Mg4GeSnO8 (P2/m)

Mg4GeSnO8 was modelled from Cd4HfSnO8 (P2/m; itself made from Cd2SnO4 by substitution) by replacing Cd by Mg, then replacing Hf by Ge.

Structure relaxed by PBEsol in the program VASP. Also run on that structure: the hybrid HSE06 (VASP). Relaxed separately: the machine-learned potential MACE-MPA-0+D3(BJ) and r2SCAN (VASP).

Computing times, on virtual CPUs of a shared Intel Xeon server
Method | k-points | One run
PBEsol (VASP) | 5×8×3 | 3.3 min on 1 CPU
r2SCAN (VASP) | 5×8×3 | 3.9 min on 2 CPUs
HSE06 (VASP) | 3×5×2 | 4.1 min on 8 CPUs
MACE-MPA-0+D3(BJ) | n/a | under 1 s on 1 CPU
One run is the wall time to compute the 14-atom cell from scratch, at fixed geometry with those k-points, plus any analysis of its bands, orbitals and charges, which differs between methods.

data_Mg4GeSnO8
_symmetry_space_group_name_H-M 'P2/m'
_symmetry_Int_Tables_number 10
_cell_length_a 5.125
_cell_length_b 2.995
_cell_length_c 9.53
_cell_angle_alpha 90
_cell_angle_beta 91.09
_cell_angle_gamma 90
loop_
_atom_site_label
_atom_site_fract_x
_atom_site_fract_y
_atom_site_fract_z
O1 0.7979 0 0.1874
O2 0.3028 0 0.3321
O3 0.2937 0.5 0.5727
O4 0.2234 0.5 0.0881
Mg1 0.0284 0.5 0.3039
Mg2 0.5298 0.5 0.2189
Sn1 0 0 0
Ge1 0.5 0 0.5

Mg has 6 O at 1.99 to 2.30 Å; Sn has 6 O at 2.05 to 2.08 Å; Ge has 6 O at 1.88 to 1.97 Å.

Property | PBEsol | HSE06 | MACE-MPA-0+D3(BJ) | r2SCAN
Band gap (eV) | 3.09 | 4.90 | n/a | 3.93
Formation energy (eV/atom) | −2.366 | n/a | −2.493 | −2.521
Volume per atom (Å³) | 10.45 | n/a | 10.58 | 10.38
Mean static permittivity | 12.0 | n/a | n/a | n/a
Bulk modulus (GPa) | 143 | n/a | 145 | n/a
Harmonic-mean electron mass (m_e) | 0.310 | n/a | n/a | 0.336

In PBEsol the gap is direct; the valence edge is mainly O p.

At 0 K, PBEsol finds no imaginary vibration at the zone centre.